Relaxed structures: TiTe2

Shear strain was applied to TiTe2 between [1-100] and [11-20]. The strain is the decrease of the right angle between them, in hundredths of a radian. Only the atoms relaxed in the strained cells.

TiTe2 (P-3m1), +1.5% shear strain between [1-100] and [11-20], relaxed in r2SCAN+D3(BJ) (our DFT code):
{"group": "P-1", "cell": {"a": 3.756, "b": 3.781, "c": 6.537, "alpha": 90.0, "beta": 90.0, "gamma": 119.35}, "sites": [["Te", "2i", 0.3334, 0.6648, 0.7415], ["Ti", "1a", 0, 0, 0]]}

TiTe2 (P-3m1), +1.5% shear strain between [1-100] and [11-20], relaxed in rVV10 (our DFT code):
{"group": "P-1", "cell": {"a": 3.804, "b": 3.829, "c": 6.603, "alpha": 90.0, "beta": 90.0, "gamma": 119.35}, "sites": [["Te", "2i", 0.3333, 0.6649, 0.7397], ["Ti", "1a", 0, 0, 0]]}

TiTe2 (P-3m1), +1.5% shear strain between [1-100] and [11-20], relaxed in r2SCAN+D3(BJ)-ATM (our DFT code):
{"group": "P-1", "cell": {"a": 3.763, "b": 3.787, "c": 6.58, "alpha": 90.0, "beta": 90.0, "gamma": 119.35}, "sites": [["Te", "2i", 0.3334, 0.6648, 0.7431], ["Ti", "1a", 0, 0, 0]]}

TiTe2 (P-3m1), +1.5% shear strain between [1-100] and [11-20], relaxed in SCAN+rVV10 (VASP):
{"group": "P-1", "cell": {"a": 3.757, "b": 3.782, "c": 6.586, "alpha": 90.0, "beta": 90.0, "gamma": 119.35}, "sites": [["Te", "2i", 0.3334, 0.6647, 0.7427], ["Ti", "1a", 0, 0, 0]]}

TiTe2 (P-3m1), +1.5% shear strain between [1-100] and [11-20], relaxed in HSE06+D3(BJ) (our DFT code):
{"group": "P-1", "cell": {"a": 3.664, "b": 3.688, "c": 6.233, "alpha": 90.0, "beta": 90.0, "gamma": 119.35}, "sites": [["Te", "2i", 0.3334, 0.6649, 0.7291], ["Ti", "1a", 0, 0, 0]]}

TiTe2 (P-3m1), +1.5% shear strain between [1-100] and [11-20], relaxed in LDA (CP2K):
{"group": "P-1", "cell": {"a": 3.678, "b": 3.703, "c": 6.412, "alpha": 90.0, "beta": 90.0, "gamma": 119.35}, "sites": [["Te", "2i", 0.3333, 0.6649, 0.7355], ["Ti", "1a", 0, 0, 0]]}

TiTe2 (P-3m1), +3% shear strain between [1-100] and [11-20], relaxed in r2SCAN+D3(BJ) (our DFT code):
{"group": "P-1", "cell": {"a": 3.732, "b": 3.781, "c": 6.537, "alpha": 90.0, "beta": 90.0, "gamma": 118.71}, "sites": [["Te", "2i", 0.3334, 0.663, 0.7414], ["Ti", "1a", 0, 0, 0]]}

TiTe2 (P-3m1), +3% shear strain between [1-100] and [11-20], relaxed in rVV10 (our DFT code):
{"group": "P-1", "cell": {"a": 3.78, "b": 3.83, "c": 6.603, "alpha": 90.0, "beta": 90.0, "gamma": 118.71}, "sites": [["Te", "2i", 0.3334, 0.6631, 0.7397], ["Ti", "1a", 0, 0, 0]]}

TiTe2 (P-3m1), +3% shear strain between [1-100] and [11-20], relaxed in r2SCAN+D3(BJ)-ATM (our DFT code):
{"group": "P-1", "cell": {"a": 3.738, "b": 3.788, "c": 6.58, "alpha": 90.0, "beta": 90.0, "gamma": 118.71}, "sites": [["Te", "2i", 0.3334, 0.663, 0.7431], ["Ti", "1a", 0, 0, 0]]}

TiTe2 (P-3m1), +3% shear strain between [1-100] and [11-20], relaxed in SCAN+rVV10 (VASP):
{"group": "P-1", "cell": {"a": 3.733, "b": 3.782, "c": 6.586, "alpha": 90.0, "beta": 90.0, "gamma": 118.71}, "sites": [["Te", "2i", 0.3335, 0.6628, 0.7427], ["Ti", "1a", 0, 0, 0]]}

TiTe2 (P-3m1), +3% shear strain between [1-100] and [11-20], relaxed in HSE06+D3(BJ) (our DFT code):
{"group": "P-1", "cell": {"a": 3.64, "b": 3.689, "c": 6.233, "alpha": 90.0, "beta": 90.0, "gamma": 118.71}, "sites": [["Te", "2i", 0.3335, 0.6631, 0.729], ["Ti", "1a", 0, 0, 0]]}

TiTe2 (P-3m1), +3% shear strain between [1-100] and [11-20], relaxed in LDA (CP2K):
{"group": "P-1", "cell": {"a": 3.654, "b": 3.703, "c": 6.412, "alpha": 90.0, "beta": 90.0, "gamma": 118.71}, "sites": [["Te", "2i", 0.3334, 0.6631, 0.7355], ["Ti", "1a", 0, 0, 0]]}

TiTe2 (P-3m1), +4.5% shear strain between [1-100] and [11-20], relaxed in r2SCAN+D3(BJ) (our DFT code):
{"group": "P-1", "cell": {"a": 3.707, "b": 3.782, "c": 6.537, "alpha": 90.0, "beta": 90.0, "gamma": 118.05}, "sites": [["Te", "2i", 0.3335, 0.6613, 0.7414], ["Ti", "1a", 0, 0, 0]]}

TiTe2 (P-3m1), +4.5% shear strain between [1-100] and [11-20], relaxed in rVV10 (our DFT code):
{"group": "P-1", "cell": {"a": 3.755, "b": 3.83, "c": 6.603, "alpha": 90.0, "beta": 90.0, "gamma": 118.05}, "sites": [["Te", "2i", 0.3335, 0.6613, 0.7397], ["Ti", "1a", 0, 0, 0]]}

TiTe2 (P-3m1), +4.5% shear strain between [1-100] and [11-20], relaxed in LDA (GPAW):
{"group": "P-1", "cell": {"a": 3.589, "b": 3.661, "c": 6.298, "alpha": 90.0, "beta": 90.0, "gamma": 118.05}, "sites": [["Te", "2i", 0.3335, 0.6614, 0.7292], ["Ti", "1a", 0, 0, 0]]}

TiTe2 (P-3m1), +4.5% shear strain between [1-100] and [11-20], relaxed in r2SCAN+D3(BJ)-ATM (our DFT code):
{"group": "P-1", "cell": {"a": 3.714, "b": 3.788, "c": 6.58, "alpha": 90.0, "beta": 90.0, "gamma": 118.05}, "sites": [["Te", "2i", 0.3335, 0.6612, 0.7431], ["Ti", "1a", 0, 0, 0]]}

TiTe2 (P-3m1), +4.5% shear strain between [1-100] and [11-20], relaxed in SCAN+rVV10 (VASP):
{"group": "P-1", "cell": {"a": 3.708, "b": 3.783, "c": 6.586, "alpha": 90.0, "beta": 90.0, "gamma": 118.05}, "sites": [["Te", "2i", 0.3336, 0.6611, 0.7426], ["Ti", "1a", 0, 0, 0]]}

TiTe2 (P-3m1), +4.5% shear strain between [1-100] and [11-20], relaxed in HSE06+D3(BJ) (our DFT code):
{"group": "P-1", "cell": {"a": 3.617, "b": 3.689, "c": 6.233, "alpha": 90.0, "beta": 90.0, "gamma": 118.05}, "sites": [["Te", "2i", 0.3336, 0.6614, 0.7289], ["Ti", "1a", 0, 0, 0]]}
